Relaxed structures: YGaF6

In YGaF6, every Ga atom was replaced by Al or Sc. Each began in the structure of YGaF6, and the atoms and the lattice relaxed within its symmetry.

YGaF6 (Fm-3m), relaxed in mBEEF (VASP):
{"group": "Fm-3m", "cell": {"a": 8.125}, "sites": [["F", "24e", 0, 0, 0.267], ["Ga", "4b", 0, 0, 0.5], ["Y", "4a", 0, 0, 0]]}

YScF6 (Fm-3m), relaxed in r2SCAN+D3(BJ)-ATM (our DFT code):
{"group": "Fm-3m", "cell": {"a": 8.372}, "sites": [["F", "24e", 0, 0, 0.2594], ["Sc", "4b", 0, 0, 0.5], ["Y", "4a", 0, 0, 0]]}

YScF6 (Fm-3m), relaxed in mBEEF (VASP):
{"group": "Fm-3m", "cell": {"a": 8.421}, "sites": [["F", "24e", 0, 0, 0.2583], ["Sc", "4b", 0, 0, 0.5], ["Y", "4a", 0, 0, 0]]}

YAlF6 (Fm-3m), held on the lattice of YGaF6, relaxed in r2SCAN (our DFT code):
{"group": "Fm-3m", "cell": {"a": 8.111}, "sites": [["Al", "4b", 0, 0, 0.5], ["F", "24e", 0, 0, 0.2735], ["Y", "4a", 0, 0, 0]]}

YAlF6 (Fm-3m), held on the lattice of YGaF6, relaxed in PBEsol (our DFT code):
{"group": "Fm-3m", "cell": {"a": 8.106}, "sites": [["Al", "4b", 0, 0, 0.5], ["F", "24e", 0, 0, 0.2724], ["Y", "4a", 0, 0, 0]]}

YAlF6 (Fm-3m), held on the lattice of YGaF6, relaxed in mBEEF (VASP):
{"group": "Fm-3m", "cell": {"a": 8.125}, "sites": [["Al", "4b", 0, 0, 0.5], ["F", "24e", 0, 0, 0.2736], ["Y", "4a", 0, 0, 0]]}
